Relaxed structures: MgMoN2

In MgMoN2, one Mg atom in 8 was replaced by Cd, Sn or Te. All runs used one cell of 32 atoms, in which the atoms and the lattice relaxed.

MgMoN2 (P63/mmc), relaxed in SG4 (VASP):
{"group": "P6_3/mmc", "cell": {"a": 2.895, "c": 10.49}, "sites": [["Mg", "2a", 0, 0, 0], ["Mo", "2d", "1/3", "2/3", 0.75], ["N", "4f", "1/3", "2/3", 0.1279]]}

MgMoN2 (P63/mmc), relaxed in HISS (our DFT code):
{"group": "P6_3/mmc", "cell": {"a": 2.88, "c": 10.46}, "sites": [["Mg", "2a", 0, 0, 0], ["Mo", "2d", "1/3", "2/3", 0.75], ["N", "4f", "1/3", "2/3", 0.1287]]}

Cd substituting for Mg in MgMoN2 (P63/mmc), 1 in 8, relaxed in r2SCAN (our DFT code):
{"group": "P-3m1", "cell": {"a": 5.845, "c": 10.665}, "sites": [["Cd", "1a", 0, 0, 0], ["Mg", "1b", 0, 0, 0.5], ["Mg", "3e", 0, 0.5, 0], ["Mg", "3f", 0, 0.5, 0.5], ["Mo", "2d", "1/3", "2/3", 0.7442], ["Mo", "6i", 0.1674, 0.3347, 0.253], ["N", "2d", "1/3", "2/3", 0.1291], ["N", "2d", "1/3", "2/3", 0.3733], ["N", "6i", 0.1663, 0.3326, 0.6254], ["N", "6i", 0.1724, 0.3448, 0.8655]]}

Cd substituting for Mg in MgMoN2 (P63/mmc), 1 in 8, relaxed in PBEsol (our DFT code):
{"group": "P-3m1", "cell": {"a": 5.819, "c": 10.649}, "sites": [["Cd", "1a", 0, 0, 0], ["Mg", "1b", 0, 0, 0.5], ["Mg", "3e", 0, 0.5, 0], ["Mg", "3f", 0, 0.5, 0.5], ["Mo", "2d", "1/3", "2/3", 0.7441], ["Mo", "6i", 0.1673, 0.3346, 0.253], ["N", "2d", "1/3", "2/3", 0.1299], ["N", "2d", "1/3", "2/3", 0.3727], ["N", "6i", 0.1662, 0.3323, 0.626], ["N", "6i", 0.1721, 0.3441, 0.8648]]}

Cd substituting for Mg in MgMoN2 (P63/mmc), 1 in 8, relaxed in SG4 (VASP):
{"group": "P-3m1", "cell": {"a": 5.815, "c": 10.634}, "sites": [["Cd", "1a", 0, 0, 0], ["Mg", "1b", 0, 0, 0.5], ["Mg", "3e", 0, 0.5, 0], ["Mg", "3f", 0, 0.5, 0.5], ["Mo", "2d", "1/3", "2/3", 0.7437], ["Mo", "6i", 0.1673, 0.3346, 0.2531], ["N", "2d", "1/3", "2/3", 0.1298], ["N", "2d", "1/3", "2/3", 0.373], ["N", "6i", 0.1661, 0.3322, 0.6257], ["N", "6i", 0.1725, 0.345, 0.8647]]}

Cd substituting for Mg in MgMoN2 (P63/mmc), 1 in 8, relaxed in HISS (our DFT code):
{"group": "P-3m1", "cell": {"a": 5.784, "c": 10.595}, "sites": [["Cd", "1a", 0, 0, 0], ["Mg", "1b", 0, 0, 0.5], ["Mg", "3e", 0, 0.5, 0], ["Mg", "3f", 0, 0.5, 0.5], ["Mo", "2d", "1/3", "2/3", 0.7444], ["Mo", "6i", 0.1674, 0.3348, 0.2529], ["N", "2d", "1/3", "2/3", 0.1304], ["N", "2d", "1/3", "2/3", 0.3721], ["N", "6i", 0.1664, 0.3327, 0.6267], ["N", "6i", 0.1722, 0.3443, 0.8644]]}

Cd substituting for Mg in MgMoN2 (P63/mmc), 1 in 8, relaxed in HSE06 (our DFT code):
{"group": "P-3m1", "cell": {"a": 5.808, "c": 10.633}, "sites": [["Cd", "1a", 0, 0, 0], ["Mg", "1b", 0, 0, 0.5], ["Mg", "3e", 0, 0.5, 0], ["Mg", "3f", 0, 0.5, 0.5], ["Mo", "2d", "1/3", "2/3", 0.7442], ["Mo", "6i", 0.1674, 0.3347, 0.253], ["N", "2d", "1/3", "2/3", 0.1302], ["N", "2d", "1/3", "2/3", 0.3724], ["N", "6i", 0.1663, 0.3325, 0.6263], ["N", "6i", 0.1723, 0.3446, 0.8645]]}

Sn substituting for Mg in MgMoN2 (P63/mmc), 1 in 8, relaxed in r2SCAN (our DFT code):
{"group": "P-3m1", "cell": {"a": 5.854, "c": 10.741}, "sites": [["Mg", "1b", 0, 0, 0.5], ["Mg", "3e", 0, 0.5, 0], ["Mg", "3f", 0, 0.5, 0.5], ["Mo", "2d", "1/3", "2/3", 0.7406], ["Mo", "6i", 0.1674, 0.3347, 0.2542], ["N", "2d", "1/3", "2/3", 0.1293], ["N", "2d", "1/3", "2/3", 0.3735], ["N", "6i", 0.1662, 0.3323, 0.6243], ["N", "6i", 0.1709, 0.3417, 0.8651], ["Sn", "1a", 0, 0, 0]]}

Sn substituting for Mg in MgMoN2 (P63/mmc), 1 in 8, relaxed in PBEsol (our DFT code):
{"group": "P-3m1", "cell": {"a": 5.83, "c": 10.738}, "sites": [["Mg", "1b", 0, 0, 0.5], ["Mg", "3e", 0, 0.5, 0], ["Mg", "3f", 0, 0.5, 0.5], ["Mo", "2d", "1/3", "2/3", 0.74], ["Mo", "6i", 0.1673, 0.3346, 0.2544], ["N", "2d", "1/3", "2/3", 0.1304], ["N", "2d", "1/3", "2/3", 0.3729], ["N", "6i", 0.1659, 0.3317, 0.6248], ["N", "6i", 0.1718, 0.3436, 0.8632], ["Sn", "1a", 0, 0, 0]]}

Sn substituting for Mg in MgMoN2 (P63/mmc), 1 in 8, relaxed in SG4 (VASP):
{"group": "P-3m1", "cell": {"a": 5.824, "c": 10.719}, "sites": [["Mg", "1b", 0, 0, 0.5], ["Mg", "3e", 0, 0.5, 0], ["Mg", "3f", 0, 0.5, 0.5], ["Mo", "2d", "1/3", "2/3", 0.7399], ["Mo", "6i", 0.1673, 0.3346, 0.2544], ["N", "2d", "1/3", "2/3", 0.1302], ["N", "2d", "1/3", "2/3", 0.3732], ["N", "6i", 0.1658, 0.3317, 0.6245], ["N", "6i", 0.1719, 0.3438, 0.8634], ["Sn", "1a", 0, 0, 0]]}

Te substituting for Mg in MgMoN2 (P63/mmc), 1 in 8, relaxed in r2SCAN (our DFT code):
{"group": "P-3m1", "cell": {"a": 5.849, "c": 10.907}, "sites": [["Mg", "1b", 0, 0, 0.5], ["Mg", "3e", 0, 0.5, 0], ["Mg", "3f", 0, 0.5, 0.5], ["Mo", "2d", "1/3", "2/3", 0.7374], ["Mo", "6i", 0.1679, 0.3358, 0.2581], ["N", "2d", "1/3", "2/3", 0.1324], ["N", "2d", "1/3", "2/3", 0.3752], ["N", "6i", 0.1662, 0.3323, 0.6224], ["N", "6i", 0.1718, 0.3436, 0.8577], ["Te", "1a", 0, 0, 0]]}

Te substituting for Mg in MgMoN2 (P63/mmc), 1 in 8, relaxed in PBEsol (our DFT code):
{"group": "P-3m1", "cell": {"a": 5.822, "c": 10.894}, "sites": [["Mg", "1b", 0, 0, 0.5], ["Mg", "3e", 0, 0.5, 0], ["Mg", "3f", 0, 0.5, 0.5], ["Mo", "2d", "1/3", "2/3", 0.7377], ["Mo", "6i", 0.1678, 0.3356, 0.2582], ["N", "2d", "1/3", "2/3", 0.134], ["N", "2d", "1/3", "2/3", 0.3748], ["N", "6i", 0.1661, 0.3321, 0.6231], ["N", "6i", 0.1716, 0.3431, 0.857], ["Te", "1a", 0, 0, 0]]}

Te substituting for Mg in MgMoN2 (P63/mmc), 1 in 8, relaxed in SG4 (VASP):
{"group": "P-3m1", "cell": {"a": 5.815, "c": 10.867}, "sites": [["Mg", "1b", 0, 0, 0.5], ["Mg", "3e", 0, 0.5, 0], ["Mg", "3f", 0, 0.5, 0.5], ["Mo", "2d", "1/3", "2/3", 0.7379], ["Mo", "6i", 0.1678, 0.3357, 0.2581], ["N", "2d", "1/3", "2/3", 0.1337], ["N", "2d", "1/3", "2/3", 0.375], ["N", "6i", 0.166, 0.3321, 0.623], ["N", "6i", 0.1715, 0.3431, 0.8578], ["Te", "1a", 0, 0, 0]]}
